KSnF3 (P21/m)

The starting structure is a calculated one from the Alexandria database (agm002209675).

Method
We optimised the atoms and lattice with plane-wave r2SCAN in our DFT code, keeping the symmetry. We then ran the hybrid HSE06 (VASP) on the result. For comparison we relaxed it with PBEsol (our DFT code) and the machine-learned potential PET-MAD-S 1.6+D3(BJ).

Computing times, on virtual CPUs of a shared AMD EPYC server
Method | k-points | One run
r2SCAN (our DFT code) | 6×4×3 | 44 s on 1 CPU
PBEsol (our DFT code) | 6×4×3 | 24 s on 1 CPU
r2SCAN+D3(BJ) (GPAW) | 6×4×3 | not given
DD-r2SCANH (VASP) | 3×2×2 | not given
HSE06 (VASP) | 3×2×2 | not given
HSE06+BSE (VASP) | 5×4×3 | not given
PET-MAD-S 1.6+D3(BJ) | n/a | under 1 s on 1 CPU
One run is the wall time to compute the 10-atom cell from scratch, at fixed geometry with those k-points, plus any analysis of its bands, orbitals and charges, which differs between methods. One run of DD-r2SCANH (VASP) leaves out the run for its permittivity. The time of a method with +BSE in its name includes its semilocal bands and screening, but not the run whose gap it borrows.

The relaxed crystal lies within 0.1 Å of the higher symmetry Pmmn. In a test of crystals so near a higher symmetry, about one in twenty had stopped over 1 meV per atom short of its minimum.

Properties
Property | Method and value
Band gap (eV) | r2SCAN gives 3.89, HSE06 gives 4.47, PBEsol gives 3.51
Formation energy (eV/atom) | r2SCAN gives −2.708, PBEsol gives −2.516, PET-MAD-S 1.6+D3(BJ) gives −2.743
Volume per atom (Å³) | r2SCAN gives 19.70, PBEsol gives 19.87, PET-MAD-S 1.6+D3(BJ) gives 18.95
Mean static permittivity | r2SCAN gives 9.8, PBEsol gives 10.3
Bulk modulus (GPa) | PET-MAD-S 1.6+D3(BJ) gives 23
Harmonic-mean electron mass (m_e) | r2SCAN gives 0.806
Long-wavelength refractive index | r2SCAN gives 1.61, PBEsol gives 1.64

In r2SCAN the gap is indirect; the valence edge is mainly Sn s and F p. The hybrid DD-r2SCANH in the program VASP disagrees on the band gap, giving 6.28 eV. Excitons were added by the Bethe-Salpeter equation (HSE06+BSE, in VASP), on PBEsol bands moved rigidly to the gap of HSE06. In tests, such excitons' binding energies lay up to 35% above those of published calculations. The ions are held still. In a polar crystal their screening weakens the real binding, at times severalfold if it is well under 1 eV. The equation's k-mesh and limited bands can put its refractive index 5% off, or 10% near the absorption edge. HSE06's gap is often 1 to 3 eV too narrow in a wide-gap crystal, and about 1 eV in a thin film, which puts the excitons too low by as much, and an index up to 15% too high. In HSE06+BSE, the lowest direct exciton's binding energy is 1.28 eV, the lowest bright exciton's energy is 3.36 eV and the mean refractive index at 589 nm is 1.95. The binding energy counts from the smallest direct gap, and that exciton is bright.

Stability
At 0 K, r2SCAN finds no imaginary vibration at the zone centre, though PBEsol finds almost no stiffness against one strain.

Structure
Monoclinic, P21/m (No. 11), with a = 4.311 Å, b = 5.903 Å, c = 7.741 Å, β = 90.2°
F 2e (0.248, 3/4, 0.210), 4f (0.252, 0.008, 0.677)
K 2e (0.249, 1/4, 0.378)
Sn 2e (0.253, 1/4, 0.863)

K has 6 F at 2.67 to 2.72 Å; Sn has 4 F at 2.03 to 2.23 Å.